Relaxed structures: Rb19BaCu4Sb8

A second Ba atom was put on Rb sites at different distances from the first, in Ba-doped Rb5CuSb2. All runs used one cell of 32 atoms, in which the atoms and the lattice relaxed.

Rb19BaCu4Sb8 (Cm), spin-polarized, relaxed in PBEsol:
{"group": "Cm", "cell": {"a": 20.185, "b": 12.212, "c": 12.059, "beta": 122.73}, "sites": [["Ba", "2a", 0.4524, 0.5, 0.9303], ["Cu", "2a", 0.4951, 0.5, 0.5174], ["Cu", "2a", 0.4963, 0, 0.4981], ["Cu", "4b", 0.2543, 0.255, 0.9914], ["Rb", "2a", 0.1344, 0, 0.8695], ["Rb", "2a", 0.1395, 0.5, 0.8725], ["Rb", "2a", 0.2028, 0, 0.2761], ["Rb", "2a", 0.2178, 0.5, 0.2919], ["Rb", "2a", 0.2485, 0.5, 0.6789], ["Rb", "2a", 0.2827, 0, 0.7254], ["Rb", "2a", 0.3508, 0, 0.1347], ["Rb", "2a", 0.3587, 0.5, 0.1456], ["Rb", "2a", 0.4982, 0, 0.0163], ["Rb", "4b", 0.0401, 0.2387, 0.2158], ["Rb", "4b", 0.113, 0.2491, 0.6321], ["Rb", "4b", 0.2668, 0.2437, 0.5149], ["Rb", "4b", 0.3942, 0.2471, 0.3623], ["Rb", "4b", 0.4796, 0.2373, 0.7894], ["Sb", "2a", 0.0662, 0.5, 0.3811], ["Sb", "2a", 0.0798, 0, 0.4264], ["Sb", "2a", 0.408, 0, 0.5816], ["Sb", "2a", 0.4109, 0.5, 0.6103], ["Sb", "4b", 0.1746, 0.2518, 0.0919], ["Sb", "4b", 0.3413, 0.2666, 0.9042]]}

Rb9BaCu2Sb4 (Cm), close pair, spin-polarized, relaxed in PBEsol:
{"group": "Cm", "cell": {"a": 19.942, "b": 12.198, "c": 12.069, "beta": 122.77}, "sites": [["Ba", "2a", 0.2699, 0.5, 0.6944], ["Ba", "2a", 0.4769, 0.5, 0.9566], ["Cu", "2a", 0.0018, 0.5, 0.4983], ["Cu", "2a", 0.4911, 0.5, 0.512], ["Cu", "4b", 0.252, 0.2544, 0.9941], ["Rb", "2a", 0.009, 0.5, 0.0203], ["Rb", "2a", 0.1387, 0, 0.8636], ["Rb", "2a", 0.139, 0.5, 0.8662], ["Rb", "2a", 0.2056, 0, 0.2775], ["Rb", "2a", 0.2231, 0.5, 0.2878], ["Rb", "2a", 0.2867, 0, 0.7282], ["Rb", "2a", 0.358, 0, 0.1432], ["Rb", "2a", 0.3603, 0.5, 0.1399], ["Rb", "4b", 0.0345, 0.2435, 0.2171], ["Rb", "4b", 0.11, 0.2493, 0.6353], ["Rb", "4b", 0.2533, 0.2385, 0.5011], ["Rb", "4b", 0.3887, 0.2503, 0.3629], ["Rb", "4b", 0.4712, 0.2373, 0.7808], ["Sb", "2a", 0.0802, 0, 0.4262], ["Sb", "2a", 0.0862, 0.5, 0.4046], ["Sb", "2a", 0.4083, 0.5, 0.6105], ["Sb", "2a", 0.4086, 0, 0.5739], ["Sb", "4b", 0.1655, 0.2472, 0.0845], ["Sb", "4b", 0.3381, 0.2728, 0.9028]]}

Rb9BaCu2Sb4 (P1), middle pair, spin-polarized, relaxed in PBEsol:
32
Lattice="0.0295 -7.1085 -9.6017 -6.2276 3.5074 -9.5469 6.2319 3.474 -9.5601" pbc="T T T"
Rb 0.201 -0.143 -25.153
Cu -0.006 3.507 -23.632
Sb -3.074 -1.916 -21.631
Sb 3.159 -1.984 -21.402
Sb -0.019 3.632 -21.146
Rb 0.028 -0.102 -20.627
Rb 0.241 -3.534 -18.89
Rb -2.651 1.824 -18.745
Rb -3.265 -1.867 -17.871
Rb 3.193 -1.665 -17.533
Rb 0.279 3.515 -17.384
Sb 0.031 -0.083 -16.799
Rb 3.225 1.75 -15.343
Rb 0.048 -3.468 -15.038
Rb -3.033 1.695 -14.903
Cu -3.002 5.26 -14.509
Cu -0.037 0.011 -14.309
Rb -3.242 -1.877 -13.676
Rb 3.359 -1.987 -13.558
Rb -0.048 3.56 -13.394
Sb -0.671 0.051 -11.891
Rb 2.55 1.314 -11.587
Rb 0.158 -3.624 -10.816
Ba -3.328 1.991 -10.642
Ba 5.164 3.007 -9.946
Rb -3.089 -1.839 -9.752
Rb 0.145 -0.091 -8.228
Sb 3.231 1.774 -7.442
Sb -2.78 1.747 -7.194
Sb 0.09 -3.49 -6.992
Cu -3.048 1.711 -4.727
Rb 0.042 0.06 -4.175

Rb9BaCu2Sb4 (P1), far pair, spin-polarized, relaxed in PBEsol:
32
Lattice="-1.5136 -7.9671 -10.5724 -7.6962 2.7502 -10.6148 4.7922 2.8009 -8.6531" pbc="T T T"
Rb -4.191 -2.369 -26.272
Cu -0.321 -3.659 -23.945
Sb -6.78 -3.81 -23.612
Rb -3.258 -1.829 -21.755
Sb -3.277 1.904 -21.817
Sb 0.022 -3.567 -21.483
Rb -6.398 -3.583 -19.893
Ba -2.353 -4.751 -18.961
Rb -5.559 0.387 -19
Rb -2.634 2.19 -17.713
Sb -2.621 -1.533 -17.636
Rb 0.701 -3.121 -17.534
Rb -5.591 -3.08 -16.05
Cu -8.327 -1.085 -15.627
Rb 0.396 0.383 -15.549
Cu -2.359 -1.34 -15.174
Rb -2.111 -4.685 -14.847
Rb -5.099 0.648 -14.754
Rb 1.412 -2.765 -13.289
Rb -1.712 2.734 -13.205
Sb -1.898 -1.04 -12.756
Rb -5.129 -2.815 -11.805
Rb 1.099 0.751 -11.313
Rb -1.466 -4.348 -11.119
Rb -4.281 1.155 -10.905
Ba 4.158 2.371 -9.872
Rb -1.521 -0.833 -9.066
Sb -1.09 -4.141 -7.43
Sb 1.786 1.191 -7.35
Sb -3.904 1.378 -7.183
Rb -0.877 -0.489 -5.335
Cu 2.124 1.279 -4.888
